Relaxed structures: ScHfPt6

In ScHfPt6, a fraction x of the Pt atoms was replaced by Pd. Every composition used one cell of 16 atoms with 12 of these sites, and the atoms and the lattice relaxed.

ScHfPt6 (P4/mmm), relaxed in r2SCAN (VASP):
{"group": "P4/mmm", "cell": {"a": 3.997, "c": 7.97}, "sites": [["Hf", "1b", 0, 0, 0.5], ["Pt", "1c", 0.5, 0.5, 0], ["Pt", "1d", 0.5, 0.5, 0.5], ["Pt", "4i", 0, 0.5, 0.2515], ["Sc", "1a", 0, 0, 0]]}

Sc2Hf2PdPt11 (I4/mmm), relaxed in PBEsol (Quantum ESPRESSO):
{"group": "I4/mmm", "cell": {"a": 5.606, "c": 15.827}, "sites": [["Hf", "4d", 0, 0.5, 0.25], ["Pd", "2a", 0, 0, 0], ["Pt", "2b", 0, 0, 0.5], ["Pt", "4e", 0, 0, 0.2492], ["Pt", "16m", 0.2498, 0.2498, 0.3747], ["Sc", "4c", 0, 0.5, 0]]}

ScHfPd4Pt2 (P-4m2), relaxed in r2SCAN (VASP):
{"group": "P-4m2", "cell": {"a": 3.986, "c": 7.96}, "sites": [["Hf", "1d", 0, 0, 0.5], ["Pd", "1b", 0.5, 0.5, 0], ["Pd", "1c", 0.5, 0.5, 0.5], ["Pd", "2g", 0, 0.5, 0.252], ["Pt", "2g", 0, 0.5, 0.7468], ["Sc", "1a", 0, 0, 0]]}

ScHfPd4Pt2 (P-4m2), relaxed in PBEsol (Quantum ESPRESSO):
{"group": "P-4m2", "cell": {"a": 3.952, "c": 7.906}, "sites": [["Hf", "1d", 0, 0, 0.5], ["Pd", "1b", 0.5, 0.5, 0], ["Pd", "1c", 0.5, 0.5, 0.5], ["Pd", "2g", 0, 0.5, 0.251], ["Pt", "2g", 0, 0.5, 0.7481], ["Sc", "1a", 0, 0, 0]]}

Sc2Hf2Pd9Pt3 (I4/mmm), relaxed in PBEsol (Quantum ESPRESSO):
{"group": "I4/mmm", "cell": {"a": 5.584, "c": 15.819}, "sites": [["Hf", "4d", 0, 0.5, 0.25], ["Pd", "2b", 0, 0, 0.5], ["Pd", "16m", 0.2497, 0.2497, 0.1254], ["Pt", "2a", 0, 0, 0], ["Pt", "4e", 0, 0, 0.2509], ["Sc", "4c", 0, 0.5, 0]]}

ScHfPd6 (P4/mmm), relaxed in r2SCAN (VASP):
{"group": "P4/mmm", "cell": {"a": 3.978, "c": 7.962}, "sites": [["Hf", "1b", 0, 0, 0.5], ["Pd", "1c", 0.5, 0.5, 0], ["Pd", "1d", 0.5, 0.5, 0.5], ["Pd", "4i", 0, 0.5, 0.253], ["Sc", "1a", 0, 0, 0]]}

ScHfPd6 (P4/mmm), relaxed in PBEsol (Quantum ESPRESSO):
{"group": "P4/mmm", "cell": {"a": 3.946, "c": 7.901}, "sites": [["Hf", "1b", 0, 0, 0.5], ["Pd", "1c", 0.5, 0.5, 0], ["Pd", "1d", 0.5, 0.5, 0.5], ["Pd", "4i", 0, 0.5, 0.2519], ["Sc", "1a", 0, 0, 0]]}
